Relaxed structures: Sn2Si2CGe3

Biaxial strain was applied to Sn2Si2CGe3 in the (0001) plane. Positive strain is tensile. Indices refer to the conventional cell of the ordered crystal (R3m). The atoms and the rest of the lattice relaxed, so that the only stress is the imposed one.

Sn2Si2CGe3 (R3m), relaxed in PBEsol (VASP):
{"group": "R3m", "cell": {"a": 3.91, "c": 38.904}, "sites": [["C", "3a", 0, 0, 0.3048], ["Ge", "3a", 0, 0, 0.0553], ["Ge", "3a", 0, 0, 0.5682], ["Ge", "3a", 0, 0, 0.8195], ["Si", "3a", 0, 0, 0.2561], ["Si", "3a", 0, 0, 0.5066], ["Sn", "3a", 0, 0, 0.7519], ["Sn", "3a", 0, 0, 0.9876]]}

Sn2Si2CGe3 (R3m), -1% biaxial strain in the (0001) plane, relaxed in PBEsol (VASP):
{"group": "R3m", "cell": {"a": 3.871, "c": 39.069}, "sites": [["C", "3a", 0, 0, 0.3047], ["Ge", "3a", 0, 0, 0.055], ["Ge", "3a", 0, 0, 0.568], ["Ge", "3a", 0, 0, 0.8193], ["Si", "3a", 0, 0, 0.2562], ["Si", "3a", 0, 0, 0.5068], ["Sn", "3a", 0, 0, 0.7521], ["Sn", "3a", 0, 0, 0.9877]]}

Sn2Si2CGe3 (R3m), -2% biaxial strain in the (0001) plane, relaxed in PBEsol (VASP):
{"group": "R3m", "cell": {"a": 3.832, "c": 39.244}, "sites": [["C", "3a", 0, 0, 0.6954], ["Ge", "3a", 0, 0, 0.1808], ["Ge", "3a", 0, 0, 0.4321], ["Ge", "3a", 0, 0, 0.9452], ["Si", "3a", 0, 0, 0.493], ["Si", "3a", 0, 0, 0.7437], ["Sn", "3a", 0, 0, 0.0122], ["Sn", "3a", 0, 0, 0.2476]]}

Sn2Si2CGe3 (R3m), -3% biaxial strain in the (0001) plane, relaxed in PBEsol (VASP):
{"group": "R3m", "cell": {"a": 3.793, "c": 39.458}, "sites": [["C", "3a", 0, 0, 0.3045], ["Ge", "3a", 0, 0, 0.0544], ["Ge", "3a", 0, 0, 0.5677], ["Ge", "3a", 0, 0, 0.8191], ["Si", "3a", 0, 0, 0.2564], ["Si", "3a", 0, 0, 0.5073], ["Sn", "3a", 0, 0, 0.7527], ["Sn", "3a", 0, 0, 0.9879]]}

Sn2Si2CGe3 (R3m), -3% biaxial strain in the (0001) plane, other dimensions held, relaxed in PBEsol (VASP):
{"group": "R3m", "cell": {"a": 3.793, "c": 38.906}, "sites": [["C", "3a", 0, 0, 0.3048], ["Ge", "3a", 0, 0, 0.0546], ["Ge", "3a", 0, 0, 0.5678], ["Ge", "3a", 0, 0, 0.8192], ["Si", "3a", 0, 0, 0.2563], ["Si", "3a", 0, 0, 0.507], ["Sn", "3a", 0, 0, 0.7526], ["Sn", "3a", 0, 0, 0.9879]]}
